Computed properties of Y4RuCu2Zn (R-3m)

The starting structure is a calculated one from the Alexandria database (agm004791243).

Structure relaxed by r2SCAN in our DFT code. Also run on that structure: the hybrid HSE06 (our DFT code). Relaxed separately: PBEsol (our DFT code) and the machine-learned potential MACE-MPA-0.

Computing times, on virtual CPUs of a shared AMD EPYC server
Method | k-points | One run
r2SCAN (our DFT code) | 9×9×9 | 85 s on 1 CPU
r2SCAN (VASP) | 9×9×9 | not given
PBEsol (our DFT code) | 9×9×9 | 52 s on 1 CPU
r2SCAN+D3(BJ) (our DFT code) | 9×9×9 | 59 s on 1 CPU
HSE06 (our DFT code) | 9×9×9 | 54 s on 16 CPUs
MACE-MPA-0 | n/a | under 1 s on 1 CPU
One run is the wall time to compute the 8-atom cell from scratch, at fixed geometry with those k-points, plus any analysis of its bands, orbitals and charges, which differs between methods.

HSE06 tends to make a metal's bands too wide and its moments too large, so a GGA is often nearer to measurement. The density of states is a broadened average over interpolated bands, and can be 20% or more from the value at the Fermi level itself.

Property | Method and value
Formation energy (eV/atom) | r2SCAN gives −0.329, PBEsol gives −0.292, MACE-MPA-0 gives −0.321
Volume per atom (Å³) | r2SCAN gives 20.92, PBEsol gives 20.24, MACE-MPA-0 gives 21.32
Bulk modulus (GPa) | PBEsol gives 84, MACE-MPA-0 gives 73
Density of states at E_F (states/eV per atom) | r2SCAN gives 0.64, HSE06 gives 0.55, PBEsol gives 0.67
Shear modulus (GPa) | PBEsol gives 37, MACE-MPA-0 gives 36
Debye temperature from elasticity (K) | PBEsol gives 287, MACE-MPA-0 gives 285
Highest phonon at Γ (cm⁻¹) | PBEsol gives 175, MACE-MPA-0 gives 148

It has no band gap in r2SCAN. It has none in HSE06 either.

At 0 K, PBEsol finds no imaginary vibration at the zone centre.

data_Y4RuCu2Zn
_symmetry_space_group_name_H-M 'R-3m'
_symmetry_Int_Tables_number 166
_cell_length_a 4.914
_cell_length_b 4.914
_cell_length_c 24.012
_cell_angle_alpha 90
_cell_angle_beta 90
_cell_angle_gamma 120
loop_
_atom_site_label
_atom_site_fract_x
_atom_site_fract_y
_atom_site_fract_z
Cu1 0 0 0.2476
Zn1 0 0 0.5
Y1 0 0 0.1204
Y2 0 0 0.3711
Ru1 0 0 0